Zn4Te3Se (Pm-3m)

This crystal was built from CaSe (Fm-3m) by replacing 75% of the Se by Te in an ordered pattern, then replacing Ca by Zn.

Method
The geometry is from PBEsol (GPAW, 500 eV cutoff) under symmetry constraints. Values from the machine-learned potential SevenNet-l3i5 and PBE (VASP) follow a separate relaxation.

Computing times, on virtual CPUs of a shared server
Method | k-points | One run
PBEsol (GPAW) | 6×6×6 | 96 s on 2 CPUs
PBE (VASP) | 6×6×6 | not given
revTPSS (VASP) | 6×6×6 | not given
SevenNet-l3i5 | n/a | under 1 s on 1 CPU
One run is the wall time to compute the 8-atom cell from scratch, at fixed geometry with those k-points, plus any analysis of its bands, orbitals and charges, which differs between methods.

A machine-learned potential finds that this structure, once disturbed, distorts and gains at least 193 meV per atom. The density of states is a broadened average over interpolated bands, and can be 20% or more from the value at the Fermi level itself.

Structure
data_Zn4Te3Se
_symmetry_space_group_name_H-M 'Pm-3m'
_symmetry_Int_Tables_number 221
_cell_length_a 5.561
_cell_length_b 5.561
_cell_length_c 5.561
_cell_angle_alpha 90
_cell_angle_beta 90
_cell_angle_gamma 90
loop_
_atom_site_label
_atom_site_fract_x
_atom_site_fract_y
_atom_site_fract_z
Zn1 0 0 0.5
Zn2 0.5 0.5 0.5
Te1 0 0.5 0.5
Se1 0 0 0

Properties
Formation energy (eV/atom): PBEsol gives −0.198, SevenNet-l3i5 gives −0.226, PBE gives −0.200
Volume per atom (Å³): PBEsol gives 21.49, SevenNet-l3i5 gives 22.98, PBE gives 22.92
Bulk modulus (GPa): SevenNet-l3i5 gives 57
Density of states at E_F (states/eV per atom): PBEsol gives 0.47, PBE gives 0.49

It has no band gap in PBEsol.

Stability
At 0 K, SevenNet-l3i5 finds it unstable, with imaginary vibration at the zone centre (down to 91i cm⁻¹).